Cubic Sc4GeTe3 from first principles

This crystal was modelled from Sc4GeTe3 (Cmmm) by rearranging the Ge and Te atoms into a pattern of space group Immm.

Method
r2SCAN: meta-GGA DFT (VASP), gave the structure
PBEsol: plane-wave DFT (VASP), relaxed for itself
MACE-MPA-0: machine-learned potential, relaxed for itself

Computing times, on virtual CPUs of a shared Intel Xeon server
Method | k-points | One run
r2SCAN (VASP) | 5×5×5 | 3.2 min on 8 CPUs
PBEsol (VASP) | 5×5×5 | 3.5 min on 2 CPUs
MACE-MPA-0 | n/a | under 1 s on 1 CPU
One run is the wall time to compute the 16-atom cell from scratch, at fixed geometry with those k-points, plus any analysis of its bands, orbitals and charges, which differs between methods.

The density of states is a broadened average over interpolated bands, and can be 20% or more from the value at the Fermi level itself. The k-mesh alone can make changes of about 3% in the density of states, so its trend here is hardly resolved.

Structure
{"space_group": "Pm-3m (No. 221)", "abc_angstrom": [5.801, 5.801, 5.801], "angles": [90, 90, 90], "sites": [["Sc", "3d", 0, 0, 0.5], ["Sc", "1b", 0.5, 0.5, 0.5], ["Ge", "1a", 0, 0, 0], ["Te", "3c", 0, 0.5, 0.5]]}

Stability
At 0 K, MACE-MPA-0 finds no imaginary vibration at the zone centre. In r2SCAN another ordering, of space group Cmmm, lies 76 meV/atom lower.

Properties
Property | Method and value
Formation energy (eV/atom) | r2SCAN gives −1.205, PBEsol gives −1.088, MACE-MPA-0 gives −1.046
Volume per atom (Å³) | r2SCAN gives 24.40, PBEsol gives 23.42, MACE-MPA-0 gives 24.43
Bulk modulus (GPa) | MACE-MPA-0 gives 62
Density of states within 0.4 eV of E_F (states/eV per atom) | r2SCAN gives 0.48, PBEsol gives 0.47

It has no band gap in r2SCAN, and the states at the Fermi level are mainly Sc d.